Crystal record: Sc5RhPt4 (P4/mmm)

This crystal was modelled from Sc5RhPd4 (P4/mmm) by replacing Pd by Zn, then replacing Zn by Pt.

Structure relaxed by r2SCAN in the program VASP. Also run on that structure: the hybrid HSE06 (VASP). Relaxed separately: PBEsol (VASP) and the machine-learned potential PET-OMAD-S.

Computing times, on virtual CPUs of a shared Intel Xeon server
Method | k-points | One run
r2SCAN (VASP) | 11×11×2 | not given
r2SCAN (GPAW) | 11×11×2 | 6.9 min on 8 CPUs
PBEsol (VASP) | 11×11×2 | not given
MS2 (VASP) | 11×11×2 | not given
TM (VASP) | 11×11×2 | not given
HSE06 (VASP) | 10×10×2 | not given
PET-OMAD-S | n/a | under 1 s on 1 CPU
One run is the wall time to compute the 10-atom cell from scratch, at fixed geometry with those k-points, plus any analysis of its bands, orbitals and charges, which differs between methods. HSE06 (VASP) takes its exact exchange from every second k-point along each axis.

HSE06 tends to make a metal's bands too wide and its moments too large, so a GGA is often nearer to measurement. The density of states is a broadened average over interpolated bands, and can be 20% or more from the value at the Fermi level itself.

Formation energy (eV/atom): r2SCAN gives −1.276, PBEsol gives −1.162, PET-OMAD-S gives −1.166
Volume per atom (Å³): r2SCAN gives 17.56, PBEsol gives 17.10, PET-OMAD-S gives 17.06
Bulk modulus (GPa): PET-OMAD-S gives 138
Density of states at E_F (states/eV per atom): r2SCAN gives 0.50, HSE06 gives 0.38, PBEsol gives 0.57

It has no band gap in r2SCAN. It has none in HSE06 either.

At 0 K, PET-OMAD-S finds no imaginary vibration in a supercell of 40 atoms.

Tetragonal, P4/mmm (No. 123), with a = 3.281 Å, c = 16.308 Å
Sc 1a (0, 0, 0), 2g (0, 0, 0.2021), 2g (0, 0, 0.4024)
Rh 1d (1/2, 1/2, 1/2)
Pt 2h (1/2, 1/2, 0.1020), 2h (1/2, 1/2, 0.3031)